Relaxed structures: SnAs

Films of SnAs with (110) faces were cut to different thicknesses. Each has the bulk's composition, and bare surfaces. The in-plane lattice was held at the bulk's, and all atoms relaxed.

The (110) surface of SnAs (Fm-3m), 4.0 Å film, relaxed in r2SCAN (VASP):
4
Lattice="4.0664 0 0 0 5.7508 0 0 0 15.0206" pbc="T T F"
As 2.033 2.875 6.156
Sn 2.033 0 7.086
Sn 0 2.875 7.935
As 0 0 8.865

The (110) surface of SnAs (Fm-3m), 4.0 Å film, relaxed in PBEsol (VASP):
4
Lattice="4.0417 0 0 0 5.7158 0 0 0 15.0206" pbc="T T F"
As 2.021 2.858 6.148
Sn 2.021 0 7.083
Sn 0 2.858 7.937
As 0 0 8.872

The (110) surface of SnAs (Fm-3m), 8.1 Å film, relaxed in r2SCAN (VASP):
8
Lattice="4.0664 0 0 0 5.7508 0 0 0 19.0617" pbc="T T F"
As 2.033 2.875 6.088
Sn 2.033 0 6.799
Sn 0 2.875 7.916
As 0 0 8.582
As 2.033 2.875 10.48
Sn 2.033 0 11.146
Sn 0 2.875 12.263
As 0 0 12.974

The (110) surface of SnAs (Fm-3m), 12.1 Å film, relaxed in r2SCAN (VASP):
12
Lattice="4.0664 0 0 0 5.7508 0 0 0 23.1029" pbc="T T F"
As 2.033 2.875 6.476
Sn 2.033 0 6.613
Sn 0 2.875 8.3
As 0 0 8.451
Sn 2.033 0 10.621
As 2.033 2.875 10.578
As 0 0 12.524
Sn 0 2.875 12.482
As 2.033 2.875 14.651
Sn 2.033 0 14.803
Sn 0 2.875 16.49
As 0 0 16.627

The (110) surface of SnAs (Fm-3m), 16.2 Å film, relaxed in r2SCAN (VASP):
16
Lattice="4.0664 0 0 0 5.7508 0 0 0 27.144" pbc="T T F"
As 2.033 2.875 6.307
Sn 2.033 0 6.613
Sn 0 2.875 8.128
As 0 0 8.477
Sn 2.033 0 10.602
As 2.033 2.875 10.594
Sn 0 2.875 12.459
As 0 0 12.558
As 2.033 2.875 14.586
Sn 2.033 0 14.685
As 0 0 16.55
Sn 0 2.875 16.542
As 2.033 2.875 18.667
Sn 2.033 0 19.016
Sn 0 2.875 20.531
As 0 0 20.837

The (110) surface of SnAs (Fm-3m), 16.2 Å film, relaxed in PBEsol (VASP):
16
Lattice="4.0417 0 0 0 5.7158 0 0 0 27.144" pbc="T T F"
As 2.021 2.858 6.386
Sn 2.021 0 6.686
Sn 0 2.858 8.222
As 0 0 8.562
Sn 2.021 0 10.637
As 2.021 2.858 10.573
Sn 0 2.858 12.463
As 0 0 12.597
As 2.021 2.858 14.547
Sn 2.021 0 14.681
Sn 0 2.858 16.507
As 0 0 16.571
As 2.021 2.858 18.582
Sn 2.021 0 18.922
Sn 0 2.858 20.458
As 0 0 20.758
